Computed properties of AgCuIn (P-6m2)

The starting structure is that of Cu2In (P6_3/mmc), with 1/2 of the Cu replaced by Ag in one ordered arrangement.

The geometry is from r2SCAN (VASP, 500 eV cutoff) under symmetry constraints. Values from PBEsol (VASP) and the machine-learned potential PET-MAD-S 1.6 follow a separate relaxation.

Computing times, on virtual CPUs of a shared Intel Xeon server
Method | k-points | One run
r2SCAN (VASP) | 8×8×3 | not given
r2SCAN (GPAW) | 8×8×3 | 11 min on 8 CPUs
PBEsol (VASP) | 8×8×3 | not given
LAK (VASP) | 8×8×3 | not given
PET-MAD-S 1.6 | n/a | under 1 s on 1 CPU
One run is the wall time to compute the 12-atom cell from scratch, at fixed geometry with those k-points, plus any analysis of its bands, orbitals and charges, which differs between methods.

A machine-learned potential finds that this structure, once disturbed, distorts and gains at least 50 meV per atom. The density of states is a broadened average over interpolated bands, and can be 20% or more from the value at the Fermi level itself.

The crystal is hexagonal (P-6m2). Its primitive cell in POSCAR format:
AgCuIn
1.0
4.609 0 0
-2.3045 3.9915 0
0 0 11.1518
Cu Ag In
4 4 4
Direct
0 0 0.6181
0.6667 0.3333 0.7451
0 0 0.3819
0.6667 0.3333 0.2549
0 0 0.8635
0.3333 0.6667 0
0 0 0.1365
0.3333 0.6667 0.5
0.6667 0.3333 0
0.3333 0.6667 0.745
0.6667 0.3333 0.5
0.3333 0.6667 0.255

Property | r2SCAN | PBEsol | PET-MAD-S 1.6
Formation energy (eV/atom) | 0.076 | 0.063 | 0.088
Volume per atom (Å³) | 17.10 | 16.66 | 17.10
Density of states within 0.4 eV of E_F (states/eV per atom) | 0.23 | 0.23 | n/a

It has no band gap in r2SCAN.

At 0 K, PET-MAD-S 1.6 finds it unstable, with imaginary vibration at the zone centre (down to 47i cm⁻¹). In r2SCAN it is unstable against its elements.